Relaxed structures: ZrSeS

Superlattices of ZrSeS and ZrTeS were built with (100) interfaces. Each has n planes of Se and then n of Te, and n was varied. Indices refer to the conventional cell of the ordered crystal (P2/m). On the hexagonal axes of the simpler crystal in which S and Se aren't told apart, (100) is of the type {0001}. Each stands free: its atoms and lattice relaxed, so the two kinds of layer share one in-plane lattice. The two pure crystals are given unstrained, in the same structure.

ZrSeS (P2/m), relaxed in r2SCAN+D3(BJ) (VASP):
{"group": "P2/m", "cell": {"a": 6.042, "b": 3.725, "c": 6.448, "beta": 91.13}, "sites": [["S", "2n", 0.2327, 0.5, 0.1715], ["Se", "2m", 0.2657, 0, 0.6711], ["Zr", "1a", 0, 0, 0], ["Zr", "1f", 0, 0.5, 0.5]]}

ZrSeS (P2/m), relaxed in rev-vdW-DF2 (VASP):
{"group": "P2/m", "cell": {"a": 6.014, "b": 3.707, "c": 6.417, "beta": 91.1}, "sites": [["S", "2n", 0.2373, 0.5, 0.1714], ["Se", "2m", 0.2713, 0, 0.6711], ["Zr", "1a", 0, 0, 0], ["Zr", "1f", 0, 0.5, 0.5]]}

ZrSeS (P2/m), relaxed in vdW-DF3-opt1 (Quantum ESPRESSO):
{"group": "P2/m", "cell": {"a": 5.972, "b": 3.69, "c": 6.388, "beta": 91.04}, "sites": [["S", "2n", 0.2386, 0.5, 0.1712], ["Se", "2m", 0.2722, 0, 0.6708], ["Zr", "1a", 0, 0, 0], ["Zr", "1f", 0, 0.5, 0.5]]}

Zr2TeSeS2 (Pm), 1 + 1 superlattice, relaxed in r2SCAN+D3(BJ) (VASP):
{"group": "Pm", "cell": {"a": 6.317, "b": 3.776, "c": 6.513, "beta": 93.17}, "sites": [["S", "1b", 0.2131, 0.5, 0.1788], ["S", "1b", 0.7783, 0.5, 0.8204], ["Se", "1a", 0.7376, 0, 0.3208], ["Te", "1a", 0.2904, 0, 0.6812], ["Zr", "1a", 0.9942, 0, 0.0035], ["Zr", "1b", 0.9863, 0.5, 0.4953]]}

Zr2TeSeS2 (Pm), 1 + 1 superlattice, relaxed in rev-vdW-DF2 (VASP):
{"group": "Pm", "cell": {"a": 6.301, "b": 3.731, "c": 6.475, "beta": 92.87}, "sites": [["S", "1b", 0.2188, 0.5, 0.1786], ["S", "1b", 0.7738, 0.5, 0.8208], ["Se", "1a", 0.7308, 0, 0.3205], ["Te", "1a", 0.2966, 0, 0.6808], ["Zr", "1a", 0.9942, 0, 0.0042], ["Zr", "1b", 0.9858, 0.5, 0.495]]}

Zr2TeSeS2 (Pm), 1 + 1 superlattice, relaxed in vdW-DF3-opt1 (Quantum ESPRESSO):
{"group": "Pm", "cell": {"a": 6.259, "b": 3.715, "c": 6.448, "beta": 92.74}, "sites": [["S", "1b", 0.2197, 0.5, 0.1779], ["S", "1b", 0.7724, 0.5, 0.8211], ["Se", "1a", 0.7303, 0, 0.3214], ["Te", "1a", 0.2977, 0, 0.6804], ["Zr", "1a", 0.9939, 0, 0.0043], ["Zr", "1b", 0.986, 0.5, 0.495]]}

Zr2TeSeS2 (P2/m), 2 + 2 superlattice, relaxed in rev-vdW-DF2 (VASP):
{"group": "P2/m", "cell": {"a": 6.482, "b": 3.707, "c": 12.645, "beta": 92.32}, "sites": [["S", "2n", 0.1768, 0.5, 0.112], ["S", "2n", 0.1781, 0.5, 0.6109], ["Se", "2m", 0.3223, 0, 0.8706], ["Te", "2m", 0.3211, 0, 0.3463], ["Zr", "1a", 0, 0, 0], ["Zr", "1c", 0, 0, 0.5], ["Zr", "1e", 0.5, 0.5, 0], ["Zr", "1h", 0.5, 0.5, 0.5]]}

Zr2TeSeS2 (P2/m), 2 + 2 superlattice, relaxed in vdW-DF3-opt1 (Quantum ESPRESSO):
{"group": "P2/m", "cell": {"a": 6.455, "b": 3.691, "c": 12.561, "beta": 92.19}, "sites": [["S", "2n", 0.1764, 0.5, 0.1126], ["S", "2n", 0.1777, 0.5, 0.6114], ["Se", "2m", 0.3228, 0, 0.8703], ["Te", "2m", 0.3218, 0, 0.3457], ["Zr", "1a", 0, 0, 0], ["Zr", "1c", 0, 0, 0.5], ["Zr", "1e", 0.5, 0.5, 0], ["Zr", "1h", 0.5, 0.5, 0.5]]}
